Relaxed structures: HfC

Hydrostatic pressure was applied to HfC. The atoms and the lattice relaxed at each pressure.

HfC (Fm-3m), relaxed in PBE+SOC (VASP):
{"group": "Fm-3m", "cell": {"a": 4.646}, "sites": [["C", "4b", 0, 0, 0.5], ["Hf", "4a", 0, 0, 0]]}

HfC (Fm-3m), at 4 GPa, relaxed in PBE+SOC (VASP):
{"group": "Fm-3m", "cell": {"a": 4.621}, "sites": [["C", "4b", 0, 0, 0.5], ["Hf", "4a", 0, 0, 0]]}

HfC (Fm-3m), at 4 GPa, relaxed in r2SCAN (our DFT code):
{"group": "Fm-3m", "cell": {"a": 4.616}, "sites": [["C", "4b", 0, 0, 0.5], ["Hf", "4a", 0, 0, 0]]}

HfC (Fm-3m), at 8 GPa, relaxed in PBE+SOC (VASP):
{"group": "Fm-3m", "cell": {"a": 4.598}, "sites": [["C", "4b", 0, 0, 0.5], ["Hf", "4a", 0, 0, 0]]}

HfC (Fm-3m), at 8 GPa, relaxed in r2SCAN (our DFT code):
{"group": "Fm-3m", "cell": {"a": 4.593}, "sites": [["C", "4b", 0, 0, 0.5], ["Hf", "4a", 0, 0, 0]]}

HfC (Fm-3m), at 16 GPa, relaxed in PBEsol (our DFT code):
{"group": "Fm-3m", "cell": {"a": 4.519}, "sites": [["C", "4b", 0, 0, 0.5], ["Hf", "4a", 0, 0, 0]]}

HfC (Fm-3m), at 16 GPa, relaxed in PBE+SOC (VASP):
{"group": "Fm-3m", "cell": {"a": 4.555}, "sites": [["C", "4b", 0, 0, 0.5], ["Hf", "4a", 0, 0, 0]]}

HfC (Fm-3m), at 16 GPa, relaxed in r2SCAN (our DFT code):
{"group": "Fm-3m", "cell": {"a": 4.551}, "sites": [["C", "4b", 0, 0, 0.5], ["Hf", "4a", 0, 0, 0]]}
